Orthorhombic HfTaMo4 from first principles

This crystal was modelled from TiTaMo4 (Cmmm) by replacing Ti by Hf.

How was it computed?
r2SCAN: meta-GGA DFT, gave the structure
HSE06: hybrid DFT, relaxed for itself

Computing times, on virtual CPUs of a shared AMD EPYC server
Method | k-points | One run
r2SCAN | 10×10×9 | 83 s on 1 CPU
r2SCAN+SOC | 10×10×9 | 1.8 min on 2 CPUs
HSE06 | 8×8×7 | 50 s on 6 CPUs
One run is the wall time to compute the 6-atom cell from scratch, at fixed geometry with those k-points, plus any analysis of its bands, orbitals and charges, which differs between methods.

The plasma energy is the unscreened one, from the bands' slopes on the Fermi surface, which was sampled on a fine grid of its own, and not on the k-mesh. It is not the plasmon's energy, which is shifted by transitions between bands. Among metals that have been measured, Drude fits to optical data mostly come within 10% of such values for simple and noble metals. They are up to about 40% lower for transition metals and their compounds, and lower still for strongly correlated ones. The mean over directions is a root mean square. Spin-orbit coupling can matter with Hf and Ta: in tests on metals with 5d elements, it lowered the plasma energy by 5% typically and 17% at most. The resistivity is only the part that phonons cause in a perfect, ordered crystal, by the Boltzmann equation with harmonic phonons and no thermal expansion. In tests, half of 74 compounds measured 1.1 to 2 times r2SCAN's value, or 1.2 to 2.1 times PBEsol's, in part from their defects. A quarter measured more, carbides often several times as much, and a few about a third less than was computed. Spin-orbit coupling is left out, and can matter with Hf or Ta: in tests with Ta, W, Re, Ir and Pt, leaving it out put the resistivity 4 to 36% low. The mean over directions is the inverse of the mean conductivity, and is near a polycrystal's value. HSE06 tends to make a metal's bands too wide and its moments too large, so a GGA is often nearer to measurement.

What does the calculation predict?
Property | r2SCAN | HSE06
Formation energy (eV/atom) | −0.141 | −0.131
Volume per atom (Å³) | 16.75 | 16.63
Resistivity from phonons at 300 K (mean over directions), in μΩ cm | 6.14 | n/a
Drude plasma energy (mean over directions), in eV | 6.33 | n/a

It has no band gap in r2SCAN. It has none in HSE06 either.

What is known of its stability?
At 0 K, r2SCAN finds no imaginary vibration in a supercell of 162 atoms.

Where are the atoms?
Orthorhombic, Cmmm (No. 65), with a = 4.522 Å, b = 9.826 Å, c = 4.523 Å
Hf 2a (0, 0, 0)
Mo 4i (0, 0.324, 0), 4j (0, 0.175, 1/2)
Ta 2c (0, 1/2, 1/2)